Relaxed structures: RuCu2Al6

In RuCu2Al6, one Cu atom in 8 was replaced by Li, Zn or Ag. All runs used one cell of 36 atoms, in which the atoms and the lattice relaxed.

RuCu2Al6 (P-3m1), relaxed in r2SCAN:
{"group": "P-3m1", "cell": {"a": 4.04, "c": 10.242}, "sites": [["Al", "2c", 0, 0, 0.2487], ["Al", "2d", "1/3", "2/3", 0.0894], ["Al", "2d", "1/3", "2/3", 0.5833], ["Cu", "2d", "1/3", "2/3", 0.3402], ["Ru", "1a", 0, 0, 0]]}

RuCu2Al6 (P-3m1), relaxed in PBEsol:
{"group": "P-3m1", "cell": {"a": 4.033, "c": 10.227}, "sites": [["Al", "2c", 0, 0, 0.2483], ["Al", "2d", "1/3", "2/3", 0.089], ["Al", "2d", "1/3", "2/3", 0.5831], ["Cu", "2d", "1/3", "2/3", 0.3401], ["Ru", "1a", 0, 0, 0]]}

RuCu2Al6 (P-3m1), relaxed in HSE06:
{"group": "P-3m1", "cell": {"a": 4.041, "c": 10.33}, "sites": [["Al", "2c", 0, 0, 0.2449], ["Al", "2d", "1/3", "2/3", 0.4163], ["Al", "2d", "1/3", "2/3", 0.9141], ["Cu", "2d", "1/3", "2/3", 0.6592], ["Ru", "1a", 0, 0, 0]]}

Li substituting for Cu in RuCu2Al6 (P-3m1), 1 in 8, relaxed in r2SCAN:
{"group": "P3m1", "cell": {"a": 8.103, "c": 10.301}, "sites": [["Al", "1a", 0, 0, 0.0523], ["Al", "1a", 0, 0, 0.5834], ["Al", "1b", "1/3", "2/3", 0.2509], ["Al", "1b", "1/3", "2/3", 0.7533], ["Al", "1c", "2/3", "1/3", 0.4217], ["Al", "1c", "2/3", "1/3", 0.8957], ["Al", "3d", 0.0017, 0.5008, 0.587], ["Al", "3d", 0.009, 0.5045, 0.0917], ["Al", "3d", 0.1662, 0.3324, 0.9139], ["Al", "3d", 0.1697, 0.3394, 0.4216], ["Al", "3d", 0.3308, 0.1654, 0.7534], ["Al", "3d", 0.3569, 0.1784, 0.2468], ["Cu", "1c", "2/3", "1/3", 0.6574], ["Cu", "3d", 0.0007, 0.5003, 0.3441], ["Cu", "3d", 0.1659, 0.3318, 0.6623], ["Li", "1a", 0, 0, 0.3162], ["Ru", "1b", "1/3", "2/3", 0.0003], ["Ru", "3d", 0.3478, 0.1739, 0.0021]]}

Li substituting for Cu in RuCu2Al6 (P-3m1), 1 in 8, relaxed in PBEsol:
{"group": "P3m1", "cell": {"a": 8.094, "c": 10.261}, "sites": [["Al", "1a", 0, 0, 0.247], ["Al", "1a", 0, 0, 0.7507], ["Al", "1b", "1/3", "2/3", 0.0974], ["Al", "1b", "1/3", "2/3", 0.579], ["Al", "1c", "2/3", "1/3", 0.4167], ["Al", "1c", "2/3", "1/3", 0.9385], ["Al", "3d", 0.0182, 0.5091, 0.7533], ["Al", "3d", 0.1638, 0.3277, 0.9104], ["Al", "3d", 0.1662, 0.3325, 0.4134], ["Al", "3d", 0.3281, 0.164, 0.5796], ["Al", "3d", 0.3338, 0.1669, 0.0873], ["Al", "3d", 0.5006, 0.0011, 0.2466], ["Cu", "1b", "1/3", "2/3", 0.3406], ["Cu", "3d", 0.1664, 0.3329, 0.657], ["Cu", "3d", 0.3346, 0.1673, 0.3383], ["Li", "1c", "2/3", "1/3", 0.6774], ["Ru", "1a", 0, 0, 0.9997], ["Ru", "3d", 0.0085, 0.5043, 0.9984]]}

Li substituting for Cu in RuCu2Al6 (P-3m1), 1 in 8, relaxed in HSE06:
{"group": "P3m1", "cell": {"a": 8.093, "c": 10.395}, "sites": [["Al", "1a", 0, 0, 0.2428], ["Al", "1a", 0, 0, 0.7515], ["Al", "1b", "1/3", "2/3", 0.1076], ["Al", "1b", "1/3", "2/3", 0.58], ["Al", "1c", "2/3", "1/3", 0.4157], ["Al", "1c", "2/3", "1/3", 0.9485], ["Al", "3d", 0.0223, 0.5111, 0.7567], ["Al", "3d", 0.1617, 0.3235, 0.91], ["Al", "3d", 0.1654, 0.3308, 0.4128], ["Al", "3d", 0.3287, 0.1643, 0.5797], ["Al", "3d", 0.3349, 0.1675, 0.0815], ["Al", "3d", 0.5022, 0.0044, 0.2433], ["Cu", "1b", "1/3", "2/3", 0.3449], ["Cu", "3d", 0.1665, 0.333, 0.6553], ["Cu", "3d", 0.3347, 0.1674, 0.338], ["Li", "1c", "2/3", "1/3", 0.6824], ["Ru", "1a", 0, 0, 0.9993], ["Ru", "3d", 0.0185, 0.5093, 0.9985]]}

Zn substituting for Cu in RuCu2Al6 (P-3m1), 1 in 8, relaxed in r2SCAN:
{"group": "P3m1", "cell": {"a": 8.088, "c": 10.291}, "sites": [["Al", "1a", 0, 0, 0.0684], ["Al", "1a", 0, 0, 0.5901], ["Al", "1b", "1/3", "2/3", 0.2493], ["Al", "1b", "1/3", "2/3", 0.7523], ["Al", "1c", "2/3", "1/3", 0.4157], ["Al", "1c", "2/3", "1/3", 0.8891], ["Al", "3d", 0.0008, 0.5004, 0.584], ["Al", "3d", 0.0096, 0.5048, 0.0939], ["Al", "3d", 0.1631, 0.3261, 0.918], ["Al", "3d", 0.1704, 0.3409, 0.4194], ["Al", "3d", 0.3304, 0.1652, 0.7515], ["Al", "3d", 0.3399, 0.17, 0.2454], ["Cu", "1c", "2/3", "1/3", 0.653], ["Cu", "3d", 0.167, 0.334, 0.6623], ["Cu", "3d", 0.5001, 0.0003, 0.3413], ["Ru", "1b", "1/3", "2/3", 0.9973], ["Ru", "3d", 0.3542, 0.1771, 0.9998], ["Zn", "1a", 0, 0, 0.3384]]}

Zn substituting for Cu in RuCu2Al6 (P-3m1), 1 in 8, relaxed in PBEsol:
{"group": "P3m1", "cell": {"a": 8.08, "c": 10.264}, "sites": [["Al", "1a", 0, 0, 0.0707], ["Al", "1a", 0, 0, 0.5897], ["Al", "1b", "1/3", "2/3", 0.2482], ["Al", "1b", "1/3", "2/3", 0.7526], ["Al", "1c", "2/3", "1/3", 0.4165], ["Al", "1c", "2/3", "1/3", 0.8956], ["Al", "3d", 0.0002, 0.5001, 0.5842], ["Al", "3d", 0.0071, 0.5036, 0.092], ["Al", "3d", 0.1641, 0.3282, 0.9159], ["Al", "3d", 0.1705, 0.341, 0.4193], ["Al", "3d", 0.3315, 0.1657, 0.7519], ["Al", "3d", 0.34, 0.17, 0.2456], ["Cu", "1c", "2/3", "1/3", 0.6555], ["Cu", "3d", 0.167, 0.334, 0.662], ["Cu", "3d", 0.5002, 0.0004, 0.3409], ["Ru", "1b", "1/3", "2/3", 0.9979], ["Ru", "3d", 0.3483, 0.1741, 0.9999], ["Zn", "1a", 0, 0, 0.3384]]}

Zn substituting for Cu in RuCu2Al6 (P-3m1), 1 in 8, relaxed in HSE06:
{"group": "P3m1", "cell": {"a": 8.094, "c": 10.362}, "sites": [["Al", "1a", 0, 0, 0.2451], ["Al", "1a", 0, 0, 0.7537], ["Al", "1b", "1/3", "2/3", 0.1132], ["Al", "1b", "1/3", "2/3", 0.5852], ["Al", "1c", "2/3", "1/3", 0.4086], ["Al", "1c", "2/3", "1/3", 0.9345], ["Al", "3d", 0.0066, 0.5033, 0.758], ["Al", "3d", 0.1613, 0.3227, 0.908], ["Al", "3d", 0.1661, 0.3321, 0.4162], ["Al", "3d", 0.3243, 0.1621, 0.5808], ["Al", "3d", 0.3409, 0.1705, 0.0765], ["Al", "3d", 0.5024, 0.0048, 0.2457], ["Cu", "1b", "1/3", "2/3", 0.349], ["Cu", "3d", 0.167, 0.334, 0.6586], ["Cu", "3d", 0.3321, 0.1661, 0.338], ["Ru", "1a", 0, 0, 0.0034], ["Ru", "3d", 0.0243, 0.5121, 0.0007], ["Zn", "1c", "2/3", "1/3", 0.6596]]}

Ag substituting for Cu in RuCu2Al6 (P-3m1), 1 in 8, relaxed in r2SCAN:
{"group": "P3m1", "cell": {"a": 8.093, "c": 10.344}, "sites": [["Ag", "1a", 0, 0, 0.3369], ["Al", "1a", 0, 0, 0.066], ["Al", "1a", 0, 0, 0.5927], ["Al", "1b", "1/3", "2/3", 0.2487], ["Al", "1b", "1/3", "2/3", 0.7533], ["Al", "1c", "2/3", "1/3", 0.416], ["Al", "1c", "2/3", "1/3", 0.8853], ["Al", "3d", 0.0014, 0.5007, 0.5845], ["Al", "3d", 0.0106, 0.5053, 0.0936], ["Al", "3d", 0.1628, 0.3256, 0.9187], ["Al", "3d", 0.1738, 0.3475, 0.4227], ["Al", "3d", 0.3292, 0.1646, 0.7515], ["Al", "3d", 0.3465, 0.1733, 0.2426], ["Cu", "1c", "2/3", "1/3", 0.6515], ["Cu", "3d", 0.1671, 0.3342, 0.6636], ["Cu", "3d", 0.5003, 0.0006, 0.3416], ["Ru", "1b", "1/3", "2/3", 0.9974], ["Ru", "3d", 0.3575, 0.1787, 0.9987]]}

Ag substituting for Cu in RuCu2Al6 (P-3m1), 1 in 8, relaxed in PBEsol:
{"group": "P3m1", "cell": {"a": 8.087, "c": 10.311}, "sites": [["Ag", "1a", 0, 0, 0.3368], ["Al", "1a", 0, 0, 0.0679], ["Al", "1a", 0, 0, 0.5919], ["Al", "1b", "1/3", "2/3", 0.2477], ["Al", "1b", "1/3", "2/3", 0.7536], ["Al", "1c", "2/3", "1/3", 0.417], ["Al", "1c", "2/3", "1/3", 0.8921], ["Al", "3d", 0.0006, 0.5003, 0.5847], ["Al", "3d", 0.0082, 0.5041, 0.0917], ["Al", "3d", 0.1638, 0.3276, 0.9166], ["Al", "3d", 0.1734, 0.3469, 0.4224], ["Al", "3d", 0.3306, 0.1653, 0.7518], ["Al", "3d", 0.3458, 0.1729, 0.243], ["Cu", "1c", "2/3", "1/3", 0.6543], ["Cu", "3d", 0.1671, 0.3342, 0.6633], ["Cu", "3d", 0.5003, 0.0006, 0.3412], ["Ru", "1b", "1/3", "2/3", 0.9981], ["Ru", "3d", 0.3513, 0.1757, 0.9988]]}

Ag substituting for Cu in RuCu2Al6 (P-3m1), 1 in 8, relaxed in HSE06:
{"group": "P3m1", "cell": {"a": 8.087, "c": 10.442}, "sites": [["Ag", "1c", "2/3", "1/3", 0.6598], ["Al", "1a", 0, 0, 0.2436], ["Al", "1a", 0, 0, 0.755], ["Al", "1b", "1/3", "2/3", 0.1173], ["Al", "1b", "1/3", "2/3", 0.586], ["Al", "1c", "2/3", "1/3", 0.4051], ["Al", "1c", "2/3", "1/3", 0.9341], ["Al", "3d", 0.0122, 0.5061, 0.7615], ["Al", "3d", 0.161, 0.322, 0.9086], ["Al", "3d", 0.1655, 0.331, 0.4157], ["Al", "3d", 0.3169, 0.1584, 0.5783], ["Al", "3d", 0.342, 0.171, 0.0755], ["Al", "3d", 0.5032, 0.0064, 0.2449], ["Cu", "1b", "1/3", "2/3", 0.3507], ["Cu", "3d", 0.1673, 0.3346, 0.6588], ["Cu", "3d", 0.3319, 0.1659, 0.3365], ["Ru", "1a", 0, 0, 0.0035], ["Ru", "3d", 0.0275, 0.5138, 0.0019]]}
